Relaxed structures: Ca2CuZn4Ge3

In Ca2CuZn4Ge3, one Ge atom in 9 (4-fold site) was replaced by Si, Ga or As. All runs used one cell of 30 atoms, in which the atoms and the lattice relaxed.

Ca2CuZn4Ge3 (C222), relaxed in PBEsol:
{"group": "C222", "cell": {"a": 5.75, "b": 5.757, "c": 10.779}, "sites": [["Ca", "4k", 0.25, 0.25, 0.7516], ["Cu", "2a", 0, 0, 0], ["Ge", "2b", 0, 0.5, 0], ["Ge", "4k", 0.25, 0.25, 0.359], ["Zn", "2c", 0, 0.5, 0.5], ["Zn", "2d", 0, 0, 0.5], ["Zn", "4k", 0.25, 0.25, 0.1334]]}

Si substituting for Ge (4-fold site) in Ca2CuZn4Ge3 (C222), 1 in 9, relaxed in PBEsol:
{"group": "C222", "cell": {"a": 5.743, "b": 17.217, "c": 10.765}, "sites": [["Ca", "4k", 0.25, 0.25, 0.2457], ["Ca", "8l", 0.2489, 0.0836, 0.7517], ["Cu", "2a", 0, 0, 0], ["Cu", "4g", 0, 0.3372, 0], ["Ge", "4g", 0, 0.1642, 0], ["Ge", "4k", 0.25, 0.25, 0.6428], ["Ge", "8l", 0.2498, 0.4165, 0.359], ["Si", "2b", 0, 0.5, 0], ["Zn", "2c", 0, 0.5, 0.5], ["Zn", "2d", 0, 0, 0.5], ["Zn", "4h", 0, 0.1672, 0.5], ["Zn", "4h", 0, 0.3329, 0.5], ["Zn", "4k", 0.25, 0.25, 0.8702], ["Zn", "8l", 0.2467, 0.4193, 0.1335]]}

Si substituting for Ge (4-fold site) in Ca2CuZn4Ge3 (C222), 1 in 9, relaxed in r2SCAN:
{"group": "C222", "cell": {"a": 5.79, "b": 17.373, "c": 10.803}, "sites": [["Ca", "4k", 0.25, 0.25, 0.2457], ["Ca", "8l", 0.2488, 0.0836, 0.7518], ["Cu", "2a", 0, 0, 0], ["Cu", "4g", 0, 0.3372, 0], ["Ge", "4g", 0, 0.1644, 0], ["Ge", "4k", 0.25, 0.25, 0.6421], ["Ge", "8l", 0.2498, 0.4165, 0.3594], ["Si", "2b", 0, 0.5, 0], ["Zn", "2c", 0, 0.5, 0.5], ["Zn", "2d", 0, 0, 0.5], ["Zn", "4h", 0, 0.1671, 0.5], ["Zn", "4h", 0, 0.333, 0.5], ["Zn", "4k", 0.25, 0.25, 0.8705], ["Zn", "8l", 0.2469, 0.4193, 0.1328]]}

Si substituting for Ge (4-fold site) in Ca2CuZn4Ge3 (C222), 1 in 9, relaxed in HSE06:
{"group": "C222", "cell": {"a": 5.817, "b": 17.577, "c": 10.941}, "sites": [["Ca", "4k", 0.25, 0.25, 0.2476], ["Ca", "8l", 0.2488, 0.0836, 0.7504], ["Cu", "2a", 0, 0, 0], ["Cu", "4g", 0, 0.3367, 0], ["Ge", "4g", 0, 0.1648, 0], ["Ge", "4k", 0.25, 0.25, 0.6419], ["Ge", "8l", 0.2497, 0.4166, 0.3593], ["Si", "2b", 0, 0.5, 0], ["Zn", "2c", 0, 0.5, 0.5], ["Zn", "2d", 0, 0, 0.5], ["Zn", "4h", 0, 0.167, 0.5], ["Zn", "4h", 0, 0.3331, 0.5], ["Zn", "4k", 0.25, 0.25, 0.8689], ["Zn", "8l", 0.2471, 0.4191, 0.1338]]}

Ga substituting for Ge (4-fold site) in Ca2CuZn4Ge3 (C222), 1 in 9, relaxed in PBEsol:
{"group": "C222", "cell": {"a": 5.741, "b": 17.349, "c": 10.759}, "sites": [["Ca", "4k", 0.25, 0.25, 0.2466], ["Ca", "8l", 0.2497, 0.4168, 0.7513], ["Cu", "2a", 0, 0, 0], ["Cu", "4g", 0, 0.3363, 0], ["Ga", "2b", 0, 0.5, 0], ["Ge", "4g", 0, 0.1652, 0], ["Ge", "4k", 0.25, 0.25, 0.6427], ["Ge", "8l", 0.2489, 0.0839, 0.3596], ["Zn", "2c", 0, 0.5, 0.5], ["Zn", "2d", 0, 0, 0.5], ["Zn", "4h", 0, 0.1675, 0.5], ["Zn", "4h", 0, 0.3328, 0.5], ["Zn", "4k", 0.25, 0.25, 0.8698], ["Zn", "8l", 0.2496, 0.4181, 0.1337]]}

Ga substituting for Ge (4-fold site) in Ca2CuZn4Ge3 (C222), 1 in 9, relaxed in r2SCAN:
{"group": "C222", "cell": {"a": 5.787, "b": 17.499, "c": 10.802}, "sites": [["Ca", "4k", 0.25, 0.25, 0.2463], ["Ca", "8l", 0.2497, 0.4169, 0.7517], ["Cu", "2a", 0, 0, 0], ["Cu", "4g", 0, 0.3364, 0], ["Ga", "2b", 0, 0.5, 0], ["Ge", "4g", 0, 0.1654, 0], ["Ge", "4k", 0.25, 0.25, 0.6422], ["Ge", "8l", 0.2488, 0.084, 0.3601], ["Zn", "2c", 0, 0.5, 0.5], ["Zn", "2d", 0, 0, 0.5], ["Zn", "4h", 0, 0.1675, 0.5], ["Zn", "4h", 0, 0.3329, 0.5], ["Zn", "4k", 0.25, 0.25, 0.8703], ["Zn", "8l", 0.2499, 0.4181, 0.1331]]}

Ga substituting for Ge (4-fold site) in Ca2CuZn4Ge3 (C222), 1 in 9, relaxed in HSE06:
{"group": "C222", "cell": {"a": 5.844, "b": 17.67, "c": 10.921}, "sites": [["Ca", "4k", 0.25, 0.25, 0.2473], ["Ca", "8l", 0.2498, 0.4169, 0.7506], ["Cu", "2a", 0, 0, 0], ["Cu", "4g", 0, 0.3368, 0], ["Ga", "2b", 0, 0.5, 0], ["Ge", "4g", 0, 0.1653, 0], ["Ge", "4k", 0.25, 0.25, 0.6426], ["Ge", "8l", 0.2488, 0.0841, 0.3602], ["Zn", "2c", 0, 0.5, 0.5], ["Zn", "2d", 0, 0, 0.5], ["Zn", "4h", 0, 0.1676, 0.5], ["Zn", "4h", 0, 0.3329, 0.5], ["Zn", "4k", 0.25, 0.25, 0.8701], ["Zn", "8l", 0.249, 0.0818, 0.134]]}

As substituting for Ge (4-fold site) in Ca2CuZn4Ge3 (C222), 1 in 9, relaxed in PBEsol:
{"group": "C222", "cell": {"a": 5.79, "b": 17.263, "c": 10.748}, "sites": [["As", "2b", 0, 0.5, 0], ["Ca", "4k", 0.25, 0.25, 0.2496], ["Ca", "8l", 0.249, 0.0838, 0.7519], ["Cu", "2a", 0, 0, 0], ["Cu", "4g", 0, 0.3309, 0], ["Ge", "4g", 0, 0.1668, 0], ["Ge", "4k", 0.25, 0.25, 0.6394], ["Ge", "8l", 0.249, 0.4174, 0.3587], ["Zn", "2c", 0, 0.5, 0.5], ["Zn", "2d", 0, 0, 0.5], ["Zn", "4h", 0, 0.1661, 0.5], ["Zn", "4h", 0, 0.3339, 0.5], ["Zn", "4k", 0.25, 0.25, 0.8652], ["Zn", "8l", 0.2482, 0.0842, 0.1325]]}

As substituting for Ge (4-fold site) in Ca2CuZn4Ge3 (C222), 1 in 9, relaxed in r2SCAN:
{"group": "C222", "cell": {"a": 5.841, "b": 17.421, "c": 10.778}, "sites": [["As", "2b", 0, 0.5, 0], ["Ca", "4k", 0.25, 0.25, 0.2495], ["Ca", "8l", 0.2489, 0.0838, 0.7519], ["Cu", "2a", 0, 0, 0], ["Cu", "4g", 0, 0.3305, 0], ["Ge", "4g", 0, 0.1665, 0], ["Ge", "4k", 0.25, 0.25, 0.6389], ["Ge", "8l", 0.2489, 0.4174, 0.3592], ["Zn", "2c", 0, 0.5, 0.5], ["Zn", "2d", 0, 0, 0.5], ["Zn", "4h", 0, 0.1661, 0.5], ["Zn", "4h", 0, 0.3339, 0.5], ["Zn", "4k", 0.25, 0.25, 0.8658], ["Zn", "8l", 0.2481, 0.0843, 0.1319]]}

As substituting for Ge (4-fold site) in Ca2CuZn4Ge3 (C222), 1 in 9, relaxed in HSE06:
{"group": "C222", "cell": {"a": 5.89, "b": 17.595, "c": 10.893}, "sites": [["As", "2b", 0, 0.5, 0], ["Ca", "4k", 0.25, 0.25, 0.2507], ["Ca", "8l", 0.2485, 0.084, 0.7503], ["Cu", "2a", 0, 0, 0], ["Cu", "4g", 0, 0.331, 0], ["Ge", "4g", 0, 0.1657, 0], ["Ge", "4k", 0.25, 0.25, 0.639], ["Ge", "8l", 0.2488, 0.4174, 0.3591], ["Zn", "2c", 0, 0.5, 0.5], ["Zn", "2d", 0, 0, 0.5], ["Zn", "4h", 0, 0.1661, 0.5], ["Zn", "4h", 0, 0.3339, 0.5], ["Zn", "4k", 0.25, 0.25, 0.8657], ["Zn", "8l", 0.2486, 0.0838, 0.1326]]}
